Computed properties of Hf2TaS4Se2 (C2/m)

The starting structure is that of HfS2 (P-3m1), with 1/3 of the S replaced by Se and 1/3 of the Hf replaced by Ta in one ordered arrangement.

Method
Our DFT code relaxed the cell in r2SCAN+D3(BJ), with our DFT code's soft PAW datasets, plane waves to 500 eV, Gaussian smearing of 0.1 eV. That geometry also served for the hybrid HSE06+D3(BJ) (our DFT code). A copy was also relaxed with rVV10 (our DFT code).

Computing times, on virtual CPUs of a shared AMD EPYC server
Method | k-points | One run
r2SCAN+D3(BJ) (our DFT code) | 9×5×3 | 87 s on 1 CPU
r2SCAN+D3(BJ) (VASP) | 9×5×3 | not given
rVV10 (our DFT code) | 9×5×3 | 70 s on 1 CPU
SCAN+rVV10 (VASP) | 9×5×3 | not given
r2SCAN+SOC (our DFT code) | 9×5×3 | 77 s on 4 CPUs
HSE06+D3(BJ) (our DFT code) | 9×5×3 | 2 min on 4 CPUs
One run is the wall time to compute the 9-atom cell from scratch, at fixed geometry with those k-points, plus any analysis of its bands, orbitals and charges, which differs between methods.

The formation energy's elemental references include the S8 molecule. HSE06+D3(BJ) tends to make a metal's bands too wide and its moments too large, so a GGA is often nearer to measurement. The density of states is a broadened average over interpolated bands, and can be 20% or more from the value at the Fermi level itself. The k-mesh alone can make changes of about 3% in the density of states, so its trend here is hardly resolved.

Structure
Monoclinic, C2/m (No. 12), with a = 18.578 Å, b = 3.564 Å, c = 6.055 Å, β = 90.7°
S 4i (0.4494, 0, 0.239), 4i (0.1071, 0, 0.244)
Se 4i (0.2207, 0, 0.735)
Hf 4i (0.6631, 0, 0.003)
Ta 2a (0, 0, 0)

Properties
Formation energy (eV/atom): r2SCAN+D3(BJ) gives −1.528, rVV10 gives −1.337
Volume per atom (Å³): r2SCAN+D3(BJ) gives 22.27, rVV10 gives 22.80
Bulk modulus (GPa): rVV10 gives 39
Density of states at E_F (states/eV per atom): r2SCAN+D3(BJ) gives 0.33, HSE06+D3(BJ) gives 0.26, rVV10 gives 0.36
Shear modulus (GPa): rVV10 gives 26
Highest phonon at Γ (cm⁻¹): rVV10 gives 333

It has no band gap in r2SCAN+D3(BJ), and the states at the Fermi level are mainly Ta d and Hf d. It has none in HSE06+D3(BJ) either.

Stability
At 0 K, rVV10 finds no imaginary vibration at the zone centre.